Relaxed structures: HgZn3S3Te

Biaxial strain was applied to HgZn3S3Te in the (0001) plane. Positive strain is tensile. Indices refer to the conventional cell of the ordered crystal (R3m). The atoms and the rest of the lattice relaxed, so that the only stress is the imposed one.

HgZn3S3Te (R3m), relaxed in N12 (VASP):
{"group": "R3m", "cell": {"a": 3.957, "c": 40.132}, "sites": [["Hg", "3a", 0, 0, 0.7597], ["S", "3a", 0, 0, 0.3059], ["S", "3a", 0, 0, 0.5637], ["S", "3a", 0, 0, 0.8218], ["Te", "3a", 0, 0, 0.0552], ["Zn", "3a", 0, 0, 0.248], ["Zn", "3a", 0, 0, 0.5057], ["Zn", "3a", 0, 0, 0.9899]]}

HgZn3S3Te (R3m), -1.6% biaxial strain in the (0001) plane, relaxed in r2SCAN (VASP):
{"group": "R3m", "cell": {"a": 3.917, "c": 40.711}, "sites": [["Hg", "3a", 0, 0, 0.7604], ["S", "3a", 0, 0, 0.3054], ["S", "3a", 0, 0, 0.5635], ["S", "3a", 0, 0, 0.8217], ["Te", "3a", 0, 0, 0.0547], ["Zn", "3a", 0, 0, 0.2481], ["Zn", "3a", 0, 0, 0.5062], ["Zn", "3a", 0, 0, 0.9899]]}

HgZn3S3Te (R3m), -1.6% biaxial strain in the (0001) plane, relaxed in PBEsol (VASP):
{"group": "R3m", "cell": {"a": 3.889, "c": 40.592}, "sites": [["Hg", "3a", 0, 0, 0.7607], ["S", "3a", 0, 0, 0.3054], ["S", "3a", 0, 0, 0.5635], ["S", "3a", 0, 0, 0.8217], ["Te", "3a", 0, 0, 0.0546], ["Zn", "3a", 0, 0, 0.2481], ["Zn", "3a", 0, 0, 0.5062], ["Zn", "3a", 0, 0, 0.9897]]}

HgZn3S3Te (R3m), -1.6% biaxial strain in the (0001) plane, relaxed in N12 (VASP):
{"group": "R3m", "cell": {"a": 3.893, "c": 40.561}, "sites": [["Hg", "3a", 0, 0, 0.2395], ["S", "3a", 0, 0, 0.1782], ["S", "3a", 0, 0, 0.4365], ["S", "3a", 0, 0, 0.6947], ["Te", "3a", 0, 0, 0.9453], ["Zn", "3a", 0, 0, 0.0101], ["Zn", "3a", 0, 0, 0.4938], ["Zn", "3a", 0, 0, 0.752]]}

HgZn3S3Te (R3m), -0.8% biaxial strain in the (0001) plane, relaxed in r2SCAN (VASP):
{"group": "R3m", "cell": {"a": 3.949, "c": 40.5}, "sites": [["Hg", "3a", 0, 0, 0.2398], ["S", "3a", 0, 0, 0.1781], ["S", "3a", 0, 0, 0.4364], ["S", "3a", 0, 0, 0.6944], ["Te", "3a", 0, 0, 0.945], ["Zn", "3a", 0, 0, 0.0102], ["Zn", "3a", 0, 0, 0.4941], ["Zn", "3a", 0, 0, 0.752]]}

HgZn3S3Te (R3m), -0.8% biaxial strain in the (0001) plane, relaxed in PBEsol (VASP):
{"group": "R3m", "cell": {"a": 3.92, "c": 40.291}, "sites": [["Hg", "3a", 0, 0, 0.2397], ["S", "3a", 0, 0, 0.1782], ["S", "3a", 0, 0, 0.4364], ["S", "3a", 0, 0, 0.6943], ["Te", "3a", 0, 0, 0.945], ["Zn", "3a", 0, 0, 0.0102], ["Zn", "3a", 0, 0, 0.4941], ["Zn", "3a", 0, 0, 0.7521]]}

HgZn3S3Te (R3m), -0.8% biaxial strain in the (0001) plane, relaxed in N12 (VASP):
{"group": "R3m", "cell": {"a": 3.925, "c": 40.343}, "sites": [["Hg", "3a", 0, 0, 0.2397], ["S", "3a", 0, 0, 0.1781], ["S", "3a", 0, 0, 0.4364], ["S", "3a", 0, 0, 0.6945], ["Te", "3a", 0, 0, 0.945], ["Zn", "3a", 0, 0, 0.0102], ["Zn", "3a", 0, 0, 0.494], ["Zn", "3a", 0, 0, 0.7521]]}

HgZn3S3Te (R3m), +0.8% biaxial strain in the (0001) plane, relaxed in r2SCAN (VASP):
{"group": "R3m", "cell": {"a": 4.013, "c": 40.096}, "sites": [["Hg", "3a", 0, 0, 0.7596], ["S", "3a", 0, 0, 0.306], ["S", "3a", 0, 0, 0.5639], ["S", "3a", 0, 0, 0.8221], ["Te", "3a", 0, 0, 0.0555], ["Zn", "3a", 0, 0, 0.2478], ["Zn", "3a", 0, 0, 0.5056], ["Zn", "3a", 0, 0, 0.9896]]}

HgZn3S3Te (R3m), +0.8% biaxial strain in the (0001) plane, relaxed in PBEsol (VASP):
{"group": "R3m", "cell": {"a": 3.984, "c": 39.862}, "sites": [["Hg", "3a", 0, 0, 0.7598], ["S", "3a", 0, 0, 0.3061], ["S", "3a", 0, 0, 0.5639], ["S", "3a", 0, 0, 0.8221], ["Te", "3a", 0, 0, 0.0555], ["Zn", "3a", 0, 0, 0.2476], ["Zn", "3a", 0, 0, 0.5055], ["Zn", "3a", 0, 0, 0.9895]]}

HgZn3S3Te (R3m), +0.8% biaxial strain in the (0001) plane, relaxed in N12 (VASP):
{"group": "R3m", "cell": {"a": 3.988, "c": 39.932}, "sites": [["Hg", "3a", 0, 0, 0.7595], ["S", "3a", 0, 0, 0.3061], ["S", "3a", 0, 0, 0.5638], ["S", "3a", 0, 0, 0.8219], ["Te", "3a", 0, 0, 0.0555], ["Zn", "3a", 0, 0, 0.2479], ["Zn", "3a", 0, 0, 0.5056], ["Zn", "3a", 0, 0, 0.9898]]}

HgZn3S3Te (R3m), +1.6% biaxial strain in the (0001) plane, relaxed in r2SCAN (VASP):
{"group": "R3m", "cell": {"a": 4.045, "c": 39.891}, "sites": [["Hg", "3a", 0, 0, 0.7593], ["S", "3a", 0, 0, 0.3062], ["S", "3a", 0, 0, 0.564], ["S", "3a", 0, 0, 0.8222], ["Te", "3a", 0, 0, 0.0557], ["Zn", "3a", 0, 0, 0.2477], ["Zn", "3a", 0, 0, 0.5054], ["Zn", "3a", 0, 0, 0.9895]]}

HgZn3S3Te (R3m), +1.6% biaxial strain in the (0001) plane, relaxed in PBEsol (VASP):
{"group": "R3m", "cell": {"a": 4.015, "c": 39.652}, "sites": [["Hg", "3a", 0, 0, 0.7595], ["S", "3a", 0, 0, 0.3063], ["S", "3a", 0, 0, 0.5641], ["S", "3a", 0, 0, 0.8222], ["Te", "3a", 0, 0, 0.0557], ["Zn", "3a", 0, 0, 0.2475], ["Zn", "3a", 0, 0, 0.5054], ["Zn", "3a", 0, 0, 0.9894]]}

HgZn3S3Te (R3m), +1.6% biaxial strain in the (0001) plane, relaxed in N12 (VASP):
{"group": "R3m", "cell": {"a": 4.02, "c": 39.734}, "sites": [["Hg", "3a", 0, 0, 0.7592], ["S", "3a", 0, 0, 0.3062], ["S", "3a", 0, 0, 0.5639], ["S", "3a", 0, 0, 0.822], ["Te", "3a", 0, 0, 0.0557], ["Zn", "3a", 0, 0, 0.2478], ["Zn", "3a", 0, 0, 0.5054], ["Zn", "3a", 0, 0, 0.9897]]}

HgZn3S3Te (R3m), +1.6% biaxial strain in the (0001) plane, other dimensions held, relaxed in r2SCAN (VASP):
{"group": "R3m", "cell": {"a": 4.045, "c": 40.301}, "sites": [["Hg", "3a", 0, 0, 0.7594], ["S", "3a", 0, 0, 0.306], ["S", "3a", 0, 0, 0.5639], ["S", "3a", 0, 0, 0.822], ["Te", "3a", 0, 0, 0.0557], ["Zn", "3a", 0, 0, 0.2478], ["Zn", "3a", 0, 0, 0.5056], ["Zn", "3a", 0, 0, 0.9897]]}

HgZn3S3Te (R3m), +1.6% biaxial strain in the (0001) plane, other dimensions held, relaxed in PBEsol (VASP):
{"group": "R3m", "cell": {"a": 4.015, "c": 40.074}, "sites": [["Hg", "3a", 0, 0, 0.7596], ["S", "3a", 0, 0, 0.3061], ["S", "3a", 0, 0, 0.5639], ["S", "3a", 0, 0, 0.8219], ["Te", "3a", 0, 0, 0.0557], ["Zn", "3a", 0, 0, 0.2477], ["Zn", "3a", 0, 0, 0.5055], ["Zn", "3a", 0, 0, 0.9896]]}

HgZn3S3Te (R3m), +1.6% biaxial strain in the (0001) plane, other dimensions held, relaxed in N12 (VASP):
{"group": "R3m", "cell": {"a": 4.02, "c": 40.133}, "sites": [["Hg", "3a", 0, 0, 0.7593], ["S", "3a", 0, 0, 0.3061], ["S", "3a", 0, 0, 0.5638], ["S", "3a", 0, 0, 0.8218], ["Te", "3a", 0, 0, 0.0557], ["Zn", "3a", 0, 0, 0.248], ["Zn", "3a", 0, 0, 0.5056], ["Zn", "3a", 0, 0, 0.9898]]}
